Hexagonal Sc6RuS2 from first principles

Sc6RuS2 was built from Sc6RuTe2 (P-62m) by replacing Te by S.

Method
Structure relaxed by r2SCAN in the program VASP. Relaxed separately: PBEsol (VASP), the machine-learned potential MACE-MPA-0 and OFR2 (VASP).

Computing times, on virtual CPUs of a shared Intel Xeon server
Method | k-points | One run
r2SCAN (VASP) | 5×5×8 | not given
PBEsol (VASP) | 5×5×8 | not given
SCAN (VASP) | 5×5×8 | not given
OFR2 (VASP) | 5×5×8 | not given
MACE-MPA-0 | n/a | under 1 s on 1 CPU
PBEsol+DMFT (w2dynamics) | 10×6×6 | 7.8 min on 8 CPUs
One run is the wall time to compute the 9-atom cell from scratch, at fixed geometry with those k-points, plus any analysis of its bands, orbitals and charges, which differs between methods. DMFT's k-points and times are for primitive cells, which can have fewer atoms, and one run covers its bands and all the iterations of its loop.

A machine-learned potential finds that this structure, once disturbed, distorts and gains at least 7 meV per atom. The formation energy's elemental references include the S8 molecule. OFR2 is an orbital-free form of r2SCAN, made for metals, which takes the density's Laplacian in place of the kinetic energy density. The density of states is a broadened average over interpolated bands, and can be 20% or more from the value at the Fermi level itself.

Structure
Hexagonal, P-62m (No. 189), with a = 7.259 Å, c = 3.734 Å
Sc 3f (0, 0.5965, 0), 3g (0, 0.2540, 1/2)
Ru 1a (0, 0, 0)
S 2d (1/3, 2/3, 1/2)

Properties
Property | Method and value
Formation energy (eV/atom) | r2SCAN gives −0.973, PBEsol gives −0.932, MACE-MPA-0 gives −0.879
Volume per atom (Å³) | r2SCAN gives 18.93, PBEsol gives 18.19, MACE-MPA-0 gives 18.78, OFR2 gives 18.55
Bulk modulus (GPa) | MACE-MPA-0 gives 81
Density of states at E_F (states/eV per atom) | r2SCAN gives 0.87, PBEsol gives 0.92, OFR2 gives 0.91

It has no band gap in r2SCAN, and the states at the Fermi level are mainly Sc d. Dynamical mean-field theory (PBEsol+DMFT in w2dynamics; U = 4.7 eV and J = 0.62 eV on Ru d; a static U of 3 eV on S p) describes the paramagnet at 600 K. Such results depend on U and J, and some true Mott insulators stay metals. The paramagnet is a Fermi liquid. It has a mass enhancement of 1.0 and no large unscreened d moment.

Stability
At 0 K, MACE-MPA-0 finds no imaginary vibration in a supercell of 18 atoms.